Crystal record: Ca3Ni2O5 (Cm)

The starting structure is that of Sr3Fe2O5 (Immm), with Fe replaced by Ni, and Sr replaced by Ca.

Method
VASP relaxed the atoms and the lattice in PBE+U, with PBE PAW potentials (O, Ca_pv, Ni_pv), a 520 eV cutoff, Gaussian smearing of 0.05 eV, U = 6.2 eV on Ni d and 7×7×7 k-points along the computed cell's own vectors. r2SCAN was run once at that geometry, with no U, from the same starting spins. The spins are collinear and spin–orbit coupling is left out, so no moment has an orbital part. An atom's moment is the part within a sphere round it, so the atoms' moments needn't add up to the cell's. In a test, such moments on V to Ni lay typically 0.2 to 0.4 μB from measured ordered moments. In a test, a search of spin orders like the one below ended with antiparallel spins for three in four known antiferromagnets, and with parallel ones for seven in eight ferromagnets.

Computing times, on virtual CPUs of a shared server
Method | k-points | Work | Runs | Total CPU time
PBE+U (VASP) | 7×7×7 | 1 cell of 10 atoms, relaxed | 19 | 22 h
r2SCAN (VASP) | 7×7×7 | 1 cell of 10 atoms, fixed geometry | 1 | 1.8 h
A total includes any relaxation, mostly from another method's geometry, and further runs for band edges, spin states, other properties or references, whose cells and meshes can differ.

In a metal, r2SCAN tends to overstate moments. The PBE+U formation energy is against the pure elements, each relaxed by the same method but with no U on Ni. It includes the fitted corrections of Wang et al. (2021) that the Materials Project uses: −0.687 eV for each O and −2.541 eV for each Ni. In a test on known compounds, such values lay typically 0.05 eV per atom from measured enthalpies, and over 0.18 in one case of ten. It doesn't show whether the crystal is stable against other compounds.

Results
Net spin moment of the 10-atom cell: PBE+U gives 3.14 μB, r2SCAN gives 2.85 μB
Formation energy: PBE+U gives −2.295 eV/atom
Volume: PBE+U gives 12.66 Å³ per atom

In PBE+U the state given has parallel spins, and no gap or one of under 0.1 eV. Its spins started with sizes of 3 μB on Ni. The crystal was first relaxed from a start with parallel spins, and two other patterns of signs were then tried at that geometry. The first state was taken further. The nearest other had antiparallel spins that cancel, and lay 126 meV per atom of Ni above it. An order that wasn't tried may lie lower. While the symmetry was kept, the lowest of these states had partly filled d levels and no gap. So it was relaxed again with no symmetry, which lets the d orbitals fill otherwise. That lowered it by 61 meV per atom, and gave the structure and values here. The orders weren't compared again. Any distortions of under 0.02 Å were then averaged out. The crystal started in the space group Immm and ended in Cm. That change may belong to this one state at 0 K, and need not be seen in a sample. r2SCAN reached another spin state than PBE+U did.

Structure
The crystal is monoclinic, Cm (No. 8), with a = 20.708 Å, b = 3.780 Å, c = 3.267 Å, β = 98.2°. These and the sites are of the conventional cell, and the computed one has 10 atoms.

Element | Site | Position | Spin moment in PBE+U (μB) | Spin moment in r2SCAN (μB)
O | 2a | 0.2004, 0, 0.1790 | 0.04 | 0.07
O | 2a | 0.8084, 0, 0.7903 | −0.02 | 0.01
O | 2a | 0.6005, 0, 0.2516 | 0.08 | 0.17
O | 2a | 0.4060, 0, 0.8890 | −0.04 | 0.08
O | 2a | 0.0033, 0, 0.9359 | −0.01 | 0.03
Ca | 2a | 0.3148, 0, 0.3004 | 0.00 | 0.00
Ca | 2a | 0.6965, 0, 0.7131 | 0.00 | 0.00
Ca | 2a | 0.4974, 0, 0.4579 | −0.01 | −0.01
Ni | 2a | 0.1011, 0, 0.1258 | 1.75 | 1.60
Ni | 2a | 0.9053, 0, 0.8752 | 1.38 | 0.87